Triclinic Cd4Sn4PNAs6 from first principles

This crystal was modelled from Zn2Sn2PAs3 (C2) by replacing 50% of the P by N in an ordered pattern, then replacing Zn by Cd.

We optimised the atoms and lattice with plane-wave PBEsol in VASP. For comparison we relaxed it with the machine-learned potential SevenNet-0+D3(BJ).

Computing times, on virtual CPUs of a shared AMD EPYC server
Method | k-points | One run
PBEsol (VASP) | 4×4×3 | 3.5 min on 8 CPUs
SevenNet-0+D3(BJ) | n/a | 1 s on 1 CPU
One run is the wall time to compute the 16-atom cell from scratch, at fixed geometry with those k-points, plus any analysis of its bands, orbitals and charges, which differs between methods.

The formation energy's elemental references include orthorhombic P.

Formation energy (eV/atom): PBEsol gives −0.014, SevenNet-0+D3(BJ) gives 0.001
Volume per atom (Å³): PBEsol gives 25.70, SevenNet-0+D3(BJ) gives 25.99
Bulk modulus (GPa): SevenNet-0+D3(BJ) gives 54

It has no band gap in PBEsol.

At 0 K, SevenNet-0+D3(BJ) finds no imaginary vibration at the zone centre.

The crystal is triclinic (P1). Its primitive cell in POSCAR format:
Cd4Sn4PNAs6
1.0
6.4304 -3.0026 -0.0421
3.847 3.0088 5.2951
-2.5877 -6.0088 5.3321
N P Cd As Sn
1 1 4 6 4
Direct
0.6116 0.3944 0.1122
0.1296 0.8669 0.6273
0.74 0.4826 0.3387
0.2492 0.9844 0.8746
0.2464 0.4987 0.6295
0.7329 0.0645 0.1309
0.637 0.3707 0.6324
0.125 0.8603 0.1351
0.6316 0.8738 0.8944
0.1292 0.3664 0.3733
0.1301 0.3634 0.8883
0.6403 0.8695 0.3699
0.7422 0.4902 0.9089
0.2577 0.9891 0.3819
0.2944 0.4813 0.1273
0.7593 0.9873 0.6317